Relaxed structures: InN

In InN, one In atom in 18 was replaced by Ti or Pb. All runs used one cell of 36 atoms, in which the atoms and the lattice relaxed.

Ti substituting for In in InN (P63mc), 1 in 18, relaxed in r2SCAN (VASP):
{"group": "R3m", "cell": {"a": 10.616, "c": 17.159}, "sites": [["In", "3a", 0, 0, 0.0559], ["In", "3a", 0, 0, 0.3879], ["In", "9b", 0.2199, 0.1099, 0.8876], ["In", "9b", 0.2215, 0.1108, 0.5569], ["In", "9b", 0.222, 0.111, 0.2221], ["In", "18c", 0.0004, 0.3348, 0.3884], ["N", "3a", 0, 0, 0.2623], ["N", "3a", 0, 0, 0.6081], ["N", "3a", 0, 0, 0.9297], ["N", "9b", 0.2025, 0.1013, 0.758], ["N", "9b", 0.2215, 0.1108, 0.4303], ["N", "9b", 0.222, 0.444, 0.7627], ["N", "18c", 0.0013, 0.3338, 0.5952], ["Ti", "3a", 0, 0, 0.7215]]}

Ti substituting for In in InN (P63mc), 1 in 18, relaxed in PBEsol (Quantum ESPRESSO):
{"group": "R3m", "cell": {"a": 10.582, "c": 17.127}, "sites": [["In", "3a", 0, 0, 0.3891], ["In", "3a", 0, 0, 0.7213], ["In", "9b", 0.22, 0.11, 0.2206], ["In", "9b", 0.2212, 0.1106, 0.8902], ["In", "9b", 0.222, 0.111, 0.5554], ["In", "18c", 0.0007, 0.3349, 0.7217], ["N", "3a", 0, 0, 0.2631], ["N", "3a", 0, 0, 0.5957], ["N", "3a", 0, 0, 0.9418], ["N", "9b", 0.2021, 0.101, 0.0913], ["N", "9b", 0.2216, 0.1108, 0.7637], ["N", "9b", 0.222, 0.444, 0.0962], ["N", "18c", 0.0013, 0.3337, 0.9286], ["Ti", "3a", 0, 0, 0.0548]]}

Pb substituting for In in InN (P63mc), 1 in 18, relaxed in r2SCAN (VASP):
{"group": "R3m", "cell": {"a": 10.688, "c": 17.281}, "sites": [["In", "3a", 0, 0, 0.0558], ["In", "3a", 0, 0, 0.3883], ["In", "9b", 0.221, 0.4419, 0.2209], ["In", "9b", 0.2218, 0.4436, 0.5572], ["In", "9b", 0.222, 0.111, 0.2219], ["In", "18c", 0.0006, 0.3356, 0.7217], ["N", "3a", 0, 0, 0.2621], ["N", "3a", 0, 0, 0.5925], ["N", "3a", 0, 0, 0.9292], ["N", "9b", 0.2195, 0.4391, 0.4305], ["N", "9b", 0.2218, 0.1109, 0.4288], ["N", "9b", 0.2221, 0.4442, 0.7623], ["N", "18c", 0.0003, 0.333, 0.2625], ["Pb", "3a", 0, 0, 0.722]]}

Pb substituting for In in InN (P63mc), 1 in 18, relaxed in PBEsol (Quantum ESPRESSO):
{"group": "R3m", "cell": {"a": 10.658, "c": 17.249}, "sites": [["In", "3a", 0, 0, 0.0557], ["In", "3a", 0, 0, 0.3882], ["In", "9b", 0.221, 0.4419, 0.2209], ["In", "9b", 0.2218, 0.4437, 0.5572], ["In", "9b", 0.2219, 0.111, 0.2218], ["In", "18c", 0.0007, 0.3357, 0.7216], ["N", "3a", 0, 0, 0.2622], ["N", "3a", 0, 0, 0.5927], ["N", "3a", 0, 0, 0.9292], ["N", "9b", 0.2195, 0.4389, 0.4306], ["N", "9b", 0.2218, 0.1109, 0.4289], ["N", "9b", 0.2221, 0.4443, 0.7623], ["N", "18c", 0.0002, 0.333, 0.2626], ["Pb", "3a", 0, 0, 0.7221]]}
